Relaxed structures: CoNi2Sn8

In CoNi2Sn8, every Sn atom was replaced by Al or Sb. Each began in the structure of CoNi2Sn8, and the atoms and the lattice relaxed within its symmetry.

CoNi2Sn8 (P-1), relaxed in PBEsol (our DFT code):
{"group": "P-1", "cell": {"a": 5.225, "b": 6.543, "c": 7.439, "alpha": 75.43, "beta": 84.35, "gamma": 72.44}, "sites": [["Co", "1a", 0, 0, 0], ["Ni", "2i", 0.3434, 0.3055, 0.397], ["Sn", "2i", 0.1779, 0.2677, 0.0909], ["Sn", "2i", 0.1814, 0.63, 0.5675], ["Sn", "2i", 0.284, 0.0276, 0.7011], ["Sn", "2i", 0.3507, 0.6733, 0.1578]]}

CoNi2Sn8 (P-1), relaxed in BEEF-vdW (VASP):
{"group": "P-1", "cell": {"a": 5.379, "b": 6.69, "c": 7.623, "alpha": 75.37, "beta": 84.37, "gamma": 72.34}, "sites": [["Co", "1a", 0, 0, 0], ["Ni", "2i", 0.3427, 0.3024, 0.3979], ["Sn", "2i", 0.1772, 0.2683, 0.0901], ["Sn", "2i", 0.1828, 0.628, 0.5675], ["Sn", "2i", 0.2815, 0.0272, 0.7027], ["Sn", "2i", 0.3502, 0.6729, 0.1578]]}

CoNi2Sn8 (P-1), relaxed in HSE06 (our DFT code):
{"group": "P-1", "cell": {"a": 5.249, "b": 6.542, "c": 7.482, "alpha": 75.31, "beta": 84.27, "gamma": 72.51}, "sites": [["Co", "1a", 0, 0, 0], ["Ni", "2i", 0.3398, 0.3057, 0.3972], ["Sn", "2i", 0.1825, 0.6285, 0.5667], ["Sn", "2i", 0.185, 0.2635, 0.0905], ["Sn", "2i", 0.281, 0.025, 0.6997], ["Sn", "2i", 0.3452, 0.6688, 0.1558]]}

CoNi2Sn8 (P-1), relaxed in LDA (CP2K):
{"group": "P-1", "cell": {"a": 5.168, "b": 6.512, "c": 7.339, "alpha": 75.48, "beta": 84.55, "gamma": 72.61}, "sites": [["Co", "1a", 0, 0, 0], ["Ni", "2i", 0.3437, 0.3078, 0.3979], ["Sn", "2i", 0.1778, 0.6335, 0.566], ["Sn", "2i", 0.1793, 0.2701, 0.0879], ["Sn", "2i", 0.2856, 0.0245, 0.6993], ["Sn", "2i", 0.3517, 0.675, 0.1591]]}

CoNi2Al8 (started in P-1), relaxed in PBEsol (our DFT code) (doubtful: it relaxed to a cell whose proportions differ from the given one's by over 8%):
{"group": "C2/m", "cell": {"a": 11.808, "b": 3.954, "c": 7.238, "beta": 106.16}, "sites": [["Al", "4i", 0.028, 0, 0.3394], ["Al", "4i", 0.0732, 0.5, 0.8947], ["Al", "4i", 0.2052, 0, 0.119], ["Al", "4i", 0.2376, 0, 0.6151], ["Co", "2a", 0, 0, 0], ["Ni", "4i", 0.1113, 0.5, 0.5744]]}

CoNi2Al8 (P-1), relaxed in HSE06 (our DFT code):
{"group": "P-1", "cell": {"a": 3.957, "b": 6.242, "c": 7.227, "alpha": 104.74, "beta": 90.02, "gamma": 108.43}, "sites": [["Al", "2i", 0.025, 0.0513, 0.3371], ["Al", "2i", 0.2035, 0.406, 0.1199], ["Al", "2i", 0.2333, 0.4667, 0.6118], ["Al", "2i", 0.4259, 0.8518, 0.1036], ["Co", "1a", 0, 0, 0], ["Ni", "2i", 0.3872, 0.7748, 0.425]]}

CoNi2Sb8 (P-1), relaxed in BEEF-vdW (VASP):
{"group": "P-1", "cell": {"a": 5.407, "b": 6.519, "c": 7.759, "alpha": 74.97, "beta": 80.53, "gamma": 76.17}, "sites": [["Co", "1a", 0, 0, 0], ["Ni", "2i", 0.3224, 0.3208, 0.3756], ["Sb", "2i", 0.1708, 0.2899, 0.0809], ["Sb", "2i", 0.1939, 0.63, 0.5678], ["Sb", "2i", 0.3258, 0.0365, 0.6984], ["Sb", "2i", 0.3347, 0.7273, 0.1741]]}

CoNi2Sb8 (P-1), relaxed in HSE06 (our DFT code):
{"group": "P-1", "cell": {"a": 5.351, "b": 6.38, "c": 7.569, "alpha": 74.95, "beta": 80.43, "gamma": 76.3}, "sites": [["Co", "1a", 0, 0, 0], ["Ni", "2i", 0.321, 0.3244, 0.3746], ["Sb", "2i", 0.1717, 0.293, 0.0787], ["Sb", "2i", 0.191, 0.6295, 0.5692], ["Sb", "2i", 0.3258, 0.0372, 0.6972], ["Sb", "2i", 0.3352, 0.7299, 0.176]]}

CoNi2Sb8 (P-1), relaxed in LDA (CP2K):
{"group": "P-1", "cell": {"a": 5.277, "b": 6.347, "c": 7.587, "alpha": 75.11, "beta": 80.57, "gamma": 75.72}, "sites": [["Co", "1a", 0, 0, 0], ["Ni", "2i", 0.3233, 0.3214, 0.3764], ["Sb", "2i", 0.1695, 0.2902, 0.0832], ["Sb", "2i", 0.193, 0.6343, 0.5662], ["Sb", "2i", 0.324, 0.0381, 0.6975], ["Sb", "2i", 0.3391, 0.7229, 0.1718]]}

CoNi2Al8 (P-1), held on the lattice of CoNi2Sn8, relaxed in r2SCAN (our DFT code):
{"group": "P-1", "cell": {"a": 5.244, "b": 6.612, "c": 7.47, "alpha": 75.52, "beta": 84.61, "gamma": 72.48}, "sites": [["Al", "2i", 0.0171, 0.6808, 0.2281], ["Al", "2i", 0.1004, 0.1891, 0.194], ["Al", "2i", 0.281, 0.6329, 0.5564], ["Al", "2i", 0.3637, 0.9643, 0.6845], ["Co", "1a", 0, 0, 0], ["Ni", "2i", 0.2312, 0.3283, 0.4382]]}

CoNi2Al8 (P-1), held on the lattice of CoNi2Sn8, relaxed in PBEsol (our DFT code):
{"group": "P-1", "cell": {"a": 5.225, "b": 6.544, "c": 7.439, "alpha": 75.43, "beta": 84.35, "gamma": 72.45}, "sites": [["Al", "2i", 0.0196, 0.6686, 0.2192], ["Al", "2i", 0.104, 0.1878, 0.1968], ["Al", "2i", 0.2792, 0.6532, 0.5368], ["Al", "2i", 0.3574, 0.9698, 0.693], ["Co", "1a", 0, 0, 0], ["Ni", "2i", 0.2306, 0.3279, 0.4414]]}

CoNi2Al8 (P-1), held on the lattice of CoNi2Sn8, relaxed in BEEF-vdW (VASP):
{"group": "P-1", "cell": {"a": 5.378, "b": 6.691, "c": 7.624, "alpha": 75.36, "beta": 84.37, "gamma": 72.34}, "sites": [["Al", "2i", 0.0122, 0.6804, 0.2288], ["Al", "2i", 0.1055, 0.1784, 0.2027], ["Al", "2i", 0.2773, 0.6411, 0.5481], ["Al", "2i", 0.3613, 0.9618, 0.6829], ["Co", "1a", 0, 0, 0], ["Ni", "2i", 0.234, 0.3283, 0.4382]]}

CoNi2Al8 (P-1), held on the lattice of CoNi2Sn8, relaxed in HSE06 (our DFT code):
{"group": "P-1", "cell": {"a": 5.251, "b": 6.542, "c": 7.483, "alpha": 75.32, "beta": 84.22, "gamma": 72.51}, "sites": [["Al", "2i", 0.0269, 0.6771, 0.221], ["Al", "2i", 0.1051, 0.179, 0.1987], ["Al", "2i", 0.2796, 0.6392, 0.5508], ["Al", "2i", 0.3615, 0.9682, 0.6858], ["Co", "1a", 0, 0, 0], ["Ni", "2i", 0.2312, 0.3307, 0.4344]]}
